Relaxed structures: Ti3Pd5

In Ti3Pd5, one Ti atom in 12 (next to 10 Pd and 4 Ti) was replaced by Cd or Pb. All runs used one cell of 32 atoms, in which the atoms and the lattice relaxed.

Cd substituting for Ti (next to 10 Pd and 4 Ti) in Ti3Pd5 (P4/mmm), 1 in 12, relaxed in r2SCAN:
{"group": "I4/mmm", "cell": {"a": 6.572, "c": 22.918}, "sites": [["Cd", "2a", 0, 0, 0], ["Pd", "4d", 0, 0.5, 0.25], ["Pd", "4e", 0, 0, 0.1286], ["Pd", "4e", 0, 0, 0.2481], ["Pd", "4e", 0, 0, 0.3671], ["Pd", "8g", 0, 0.5, 0.1294], ["Pd", "16m", 0.239, 0.239, 0.439], ["Ti", "2b", 0, 0, 0.5], ["Ti", "4c", 0, 0.5, 0], ["Ti", "16m", 0.2495, 0.2495, 0.1821]]}

Cd substituting for Ti (next to 10 Pd and 4 Ti) in Ti3Pd5 (P4/mmm), 1 in 12, relaxed in PBEsol:
{"group": "I4/mmm", "cell": {"a": 6.539, "c": 22.67}, "sites": [["Cd", "2a", 0, 0, 0], ["Pd", "4d", 0, 0.5, 0.25], ["Pd", "4e", 0, 0, 0.1282], ["Pd", "4e", 0, 0, 0.2481], ["Pd", "4e", 0, 0, 0.3673], ["Pd", "8g", 0, 0.5, 0.1292], ["Pd", "16m", 0.239, 0.239, 0.4387], ["Ti", "2b", 0, 0, 0.5], ["Ti", "4c", 0, 0.5, 0], ["Ti", "16m", 0.2494, 0.2494, 0.182]]}

Cd substituting for Ti (next to 10 Pd and 4 Ti) in Ti3Pd5 (P4/mmm), 1 in 12, relaxed in HSE06:
{"group": "I4/mmm", "cell": {"a": 6.549, "c": 22.993}, "sites": [["Cd", "2a", 0, 0, 0], ["Pd", "4d", 0, 0.5, 0.25], ["Pd", "4e", 0, 0, 0.1295], ["Pd", "4e", 0, 0, 0.2482], ["Pd", "4e", 0, 0, 0.3669], ["Pd", "8g", 0, 0.5, 0.1298], ["Pd", "16m", 0.2389, 0.2389, 0.4391], ["Ti", "2b", 0, 0, 0.5], ["Ti", "4c", 0, 0.5, 0], ["Ti", "16m", 0.2496, 0.2496, 0.1817]]}

Pb substituting for Ti (next to 10 Pd and 4 Ti) in Ti3Pd5 (P4/mmm), 1 in 12, relaxed in r2SCAN:
{"group": "I4/mmm", "cell": {"a": 6.591, "c": 22.971}, "sites": [["Pb", "2a", 0, 0, 0], ["Pd", "4d", 0, 0.5, 0.25], ["Pd", "4e", 0, 0, 0.1295], ["Pd", "4e", 0, 0, 0.248], ["Pd", "4e", 0, 0, 0.3665], ["Pd", "8g", 0, 0.5, 0.1296], ["Pd", "16m", 0.2362, 0.2362, 0.4386], ["Ti", "2b", 0, 0, 0.5], ["Ti", "4c", 0, 0.5, 0], ["Ti", "16m", 0.2499, 0.2499, 0.3177]]}

Pb substituting for Ti (next to 10 Pd and 4 Ti) in Ti3Pd5 (P4/mmm), 1 in 12, relaxed in PBEsol:
{"group": "I4/mmm", "cell": {"a": 6.559, "c": 22.722}, "sites": [["Pb", "2a", 0, 0, 0], ["Pd", "4d", 0, 0.5, 0.25], ["Pd", "4e", 0, 0, 0.1291], ["Pd", "4e", 0, 0, 0.248], ["Pd", "4e", 0, 0, 0.3666], ["Pd", "8g", 0, 0.5, 0.1294], ["Pd", "16m", 0.2362, 0.2362, 0.4383], ["Ti", "2b", 0, 0, 0.5], ["Ti", "4c", 0, 0.5, 0], ["Ti", "16m", 0.25, 0.25, 0.1823]]}

Pb substituting for Ti (next to 10 Pd and 4 Ti) in Ti3Pd5 (P4/mmm), 1 in 12, relaxed in HSE06:
{"group": "I4/mmm", "cell": {"a": 6.563, "c": 23.04}, "sites": [["Pb", "2a", 0, 0, 0], ["Pd", "4d", 0, 0.5, 0.25], ["Pd", "4e", 0, 0, 0.1303], ["Pd", "4e", 0, 0, 0.2485], ["Pd", "4e", 0, 0, 0.3669], ["Pd", "8g", 0, 0.5, 0.1301], ["Pd", "16m", 0.2375, 0.2375, 0.4389], ["Ti", "2b", 0, 0, 0.5], ["Ti", "4c", 0, 0.5, 0], ["Ti", "16m", 0.2496, 0.2496, 0.318]]}
